Mn2FeCo5 (C2/m)

Mn2FeCo5 was built from MnFe3 (R-3m; itself made from Fe by substitution) by replacing 83.3% of the Fe by Co in an ordered pattern.

Method
VASP relaxed the cell in PBEsol, with PBE PAW potentials (Mn_pv, Fe, Co), a 500 eV cutoff, Gaussian smearing of 0.1 eV. A copy was also relaxed with the machine-learned potential PET-OMat-S.

Computing times, on virtual CPUs of a shared server
Method | k-points | One run
PBEsol (VASP) | 10×10×10 | 4.1 min on 16 CPUs
PET-OMat-S | n/a | under 1 s on 1 CPU
One run is the wall time to compute the 8-atom cell from scratch, at fixed geometry with those k-points, plus any analysis of its bands, orbitals and charges, which differs between methods.

The density of states is a broadened average over interpolated bands, and can be 20% or more from the value at the Fermi level itself. The formation energy's elemental references include antiferromagnetic fcc Mn. The spins were started parallel, and another order may lie lower.

Structure
The crystal is monoclinic (C2/m). Its primitive cell in extended XYZ format, in Å:
8
Lattice="-4.8508 -0.0192 0 1.6078 -2.2747 -3.9492 -1.6351 -4.5687 0" pbc="T T T"
Mn -1.213 -0.005 0
Mn -3.638 -0.014 0
Co -3.652 -3.436 -1.975
Co -1.226 -3.427 -1.975
Co -0.409 -1.142 -1.975
Co -2.834 -1.152 -1.975
Co -2.03 -2.289 0
Fe -4.456 -2.299 0

Stability
At 0 K, PET-OMat-S finds no imaginary vibration in a supercell of 64 atoms. In PBEsol it is unstable against its elements.

Properties
Formation energy (eV/atom): PBEsol gives 0.099, PET-OMat-S gives 0.051
Spin moment per atom (μB): PBEsol gives 2.01
Volume per atom (Å³): PBEsol gives 10.92, PET-OMat-S gives 11.48
Bulk modulus (GPa): PET-OMat-S gives 162
Density of states within 0.4 eV of E_F (states/eV per atom): PBEsol gives 1.27

It has no band gap in PBEsol, and the states at the Fermi level are mainly Co d and Mn d. The force field MEAM has no result, as it relaxes the crystal to another structure.